Relaxed structures: HfPtSi

In HfPtSi, every Hf atom was replaced by Nb or Ta. Each began in the structure of HfPtSi, and the atoms and the lattice relaxed within its symmetry.

HfPtSi (P63mc), relaxed in PBEsol (our DFT code):
{"group": "P6_3mc", "cell": {"a": 4.197, "c": 6.51}, "sites": [["Hf", "2a", 0, 0, 0.4991], ["Pt", "2b", "1/3", "2/3", 0.1816], ["Si", "2b", "1/3", "2/3", 0.7737]]}

HfPtSi (P63mc), relaxed in LDA (VASP):
{"group": "P6_3mc", "cell": {"a": 4.175, "c": 6.465}, "sites": [["Hf", "2a", 0, 0, 0.4999], ["Pt", "2b", "1/3", "2/3", 0.1806], ["Si", "2b", "1/3", "2/3", 0.774]]}

HfPtSi (P63mc), relaxed in r2SCAN+rVV10 (VASP):
{"group": "P6_3mc", "cell": {"a": 4.194, "c": 6.579}, "sites": [["Hf", "2a", 0, 0, 0.4999], ["Pt", "2b", "1/3", "2/3", 0.1786], ["Si", "2b", "1/3", "2/3", 0.7761]]}

HfPtSi (P63mc), relaxed in SCAN+rVV10 (VASP):
{"group": "P6_3mc", "cell": {"a": 4.158, "c": 6.544}, "sites": [["Hf", "2a", 0, 0, 0.0017], ["Pt", "2b", "1/3", "2/3", 0.178], ["Si", "2b", "1/3", "2/3", 0.7748]]}

HfPtSi (P63mc), relaxed in HSE06 (our DFT code):
{"group": "P6_3mc", "cell": {"a": 4.201, "c": 6.605}, "sites": [["Hf", "2a", 0, 0, 0.4996], ["Pt", "2b", "1/3", "2/3", 0.1791], ["Si", "2b", "1/3", "2/3", 0.7758]]}

HfPtSi (P63mc), relaxed in HSE12 (our DFT code):
{"group": "P6_3mc", "cell": {"a": 4.195, "c": 6.605}, "sites": [["Hf", "2a", 0, 0, 0.4992], ["Pt", "2b", "1/3", "2/3", 0.1792], ["Si", "2b", "1/3", "2/3", 0.776]]}

HfPtSi (P63mc), relaxed in optB88-vdW (CP2K):
{"group": "P6_3mc", "cell": {"a": 4.225, "c": 6.644}, "sites": [["Hf", "2a", 0, 0, 0.4999], ["Pt", "2b", "1/3", "2/3", 0.1784], ["Si", "2b", "1/3", "2/3", 0.7761]]}

NbPtSi (P63mc), relaxed in PBEsol (our DFT code):
{"group": "P6_3mc", "cell": {"a": 4.243, "c": 5.851}, "sites": [["Nb", "2a", 0, 0, 0.4864], ["Pt", "2b", "1/3", "2/3", 0.2051], ["Si", "2b", "1/3", "2/3", 0.7631]]}

NbPtSi (P63mc), relaxed in LDA (VASP):
{"group": "P6_3mc", "cell": {"a": 4.226, "c": 5.825}, "sites": [["Nb", "2a", 0, 0, 0.4863], ["Pt", "2b", "1/3", "2/3", 0.2048], ["Si", "2b", "1/3", "2/3", 0.7634]]}

NbPtSi (P63mc), relaxed in r2SCAN+rVV10 (VASP):
{"group": "P6_3mc", "cell": {"a": 4.247, "c": 5.925}, "sites": [["Nb", "2a", 0, 0, 0.4865], ["Pt", "2b", "1/3", "2/3", 0.2003], ["Si", "2b", "1/3", "2/3", 0.7677]]}

NbPtSi (P63mc), relaxed in SCAN+rVV10 (VASP):
{"group": "P6_3mc", "cell": {"a": 4.21, "c": 5.918}, "sites": [["Nb", "2a", 0, 0, 0.489], ["Pt", "2b", "1/3", "2/3", 0.1973], ["Si", "2b", "1/3", "2/3", 0.7681]]}

NbPtSi (P63mc), relaxed in HSE06 (our DFT code):
{"group": "P6_3mc", "cell": {"a": 4.248, "c": 5.884}, "sites": [["Nb", "2a", 0, 0, 0.4889], ["Pt", "2b", "1/3", "2/3", 0.2011], ["Si", "2b", "1/3", "2/3", 0.7645]]}

NbPtSi (P63mc), relaxed in HSE12 (our DFT code):
{"group": "P6_3mc", "cell": {"a": 4.245, "c": 5.874}, "sites": [["Nb", "2a", 0, 0, 0.4898], ["Pt", "2b", "1/3", "2/3", 0.2005], ["Si", "2b", "1/3", "2/3", 0.7642]]}

NbPtSi (P63mc), relaxed in optB88-vdW (CP2K):
{"group": "P6_3mc", "cell": {"a": 4.278, "c": 6.009}, "sites": [["Nb", "2a", 0, 0, 0.4858], ["Pt", "2b", "1/3", "2/3", 0.1989], ["Si", "2b", "1/3", "2/3", 0.7699]]}

TaPtSi (P63mc), relaxed in PBEsol (our DFT code):
{"group": "P6_3mc", "cell": {"a": 4.244, "c": 5.826}, "sites": [["Pt", "2b", "1/3", "2/3", 0.2059], ["Si", "2b", "1/3", "2/3", 0.7615], ["Ta", "2a", 0, 0, 0.4871]]}

TaPtSi (P63mc), relaxed in LDA (VASP):
{"group": "P6_3mc", "cell": {"a": 4.227, "c": 5.807}, "sites": [["Pt", "2b", "1/3", "2/3", 0.2054], ["Si", "2b", "1/3", "2/3", 0.7622], ["Ta", "2a", 0, 0, 0.4869]]}

TaPtSi (P63mc), relaxed in r2SCAN+rVV10 (VASP):
{"group": "P6_3mc", "cell": {"a": 4.25, "c": 5.882}, "sites": [["Pt", "2b", "1/3", "2/3", 0.2014], ["Si", "2b", "1/3", "2/3", 0.7654], ["Ta", "2a", 0, 0, 0.4877]]}

TaPtSi (P63mc), relaxed in SCAN+rVV10 (VASP):
{"group": "P6_3mc", "cell": {"a": 4.213, "c": 5.845}, "sites": [["Pt", "2b", "1/3", "2/3", 0.1984], ["Si", "2b", "1/3", "2/3", 0.7654], ["Ta", "2a", 0, 0, 0.4907]]}

TaPtSi (P63mc), relaxed in HSE06 (our DFT code):
{"group": "P6_3mc", "cell": {"a": 4.248, "c": 5.879}, "sites": [["Pt", "2b", "1/3", "2/3", 0.2011], ["Si", "2b", "1/3", "2/3", 0.7636], ["Ta", "2a", 0, 0, 0.4898]]}

TaPtSi (P63mc), relaxed in HSE12 (our DFT code):
{"group": "P6_3mc", "cell": {"a": 4.245, "c": 5.873}, "sites": [["Pt", "2b", "1/3", "2/3", 0.2003], ["Si", "2b", "1/3", "2/3", 0.7635], ["Ta", "2a", 0, 0, 0.4907]]}

TaPtSi (P63mc), relaxed in optB88-vdW (CP2K):
{"group": "P6_3mc", "cell": {"a": 4.278, "c": 5.963}, "sites": [["Pt", "2b", "1/3", "2/3", 0.1993], ["Si", "2b", "1/3", "2/3", 0.7677], ["Ta", "2a", 0, 0, 0.4875]]}

NbPtSi (P63mc), held on the lattice of HfPtSi, relaxed in r2SCAN (our DFT code):
{"group": "P6_3mc", "cell": {"a": 4.204, "c": 6.611}, "sites": [["Nb", "2a", 0, 0, 0.481], ["Pt", "2b", "1/3", "2/3", 0.1873], ["Si", "2b", "1/3", "2/3", 0.7862]]}

NbPtSi (P63mc), held on the lattice of HfPtSi, relaxed in PBEsol (our DFT code):
{"group": "P6_3mc", "cell": {"a": 4.197, "c": 6.51}, "sites": [["Nb", "2a", 0, 0, 0.4822], ["Pt", "2b", "1/3", "2/3", 0.191], ["Si", "2b", "1/3", "2/3", 0.7813]]}

NbPtSi (P63mc), held on the lattice of HfPtSi, relaxed in LDA (VASP):
{"group": "P6_3mc", "cell": {"a": 4.175, "c": 6.466}, "sites": [["Nb", "2a", 0, 0, 0.4819], ["Pt", "2b", "1/3", "2/3", 0.1909], ["Si", "2b", "1/3", "2/3", 0.7817]]}

NbPtSi (P63mc), held on the lattice of HfPtSi, relaxed in r2SCAN+rVV10 (VASP):
{"group": "P6_3mc", "cell": {"a": 4.194, "c": 6.579}, "sites": [["Nb", "2a", 0, 0, 0.4812], ["Pt", "2b", "1/3", "2/3", 0.1883], ["Si", "2b", "1/3", "2/3", 0.785]]}

NbPtSi (P63mc), held on the lattice of HfPtSi, relaxed in SCAN+rVV10 (VASP):
{"group": "P6_3mc", "cell": {"a": 4.158, "c": 6.544}, "sites": [["Nb", "2a", 0, 0, 0.4851], ["Pt", "2b", "1/3", "2/3", 0.1878], ["Si", "2b", "1/3", "2/3", 0.7816]]}

NbPtSi (P63mc), held on the lattice of HfPtSi, relaxed in HSE06 (our DFT code):
{"group": "P6_3mc", "cell": {"a": 4.201, "c": 6.605}, "sites": [["Nb", "2a", 0, 0, 0.484], ["Pt", "2b", "1/3", "2/3", 0.1896], ["Si", "2b", "1/3", "2/3", 0.7809]]}

NbPtSi (P63mc), held on the lattice of HfPtSi, relaxed in HSE12 (our DFT code):
{"group": "P6_3mc", "cell": {"a": 4.195, "c": 6.605}, "sites": [["Nb", "2a", 0, 0, 0.4848], ["Pt", "2b", "1/3", "2/3", 0.1897], ["Si", "2b", "1/3", "2/3", 0.78]]}

NbPtSi (P63mc), held on the lattice of HfPtSi, relaxed in optB88-vdW (CP2K):
{"group": "P6_3mc", "cell": {"a": 4.225, "c": 6.644}, "sites": [["Nb", "2a", 0, 0, 0.4795], ["Pt", "2b", "1/3", "2/3", 0.1889], ["Si", "2b", "1/3", "2/3", 0.7861]]}
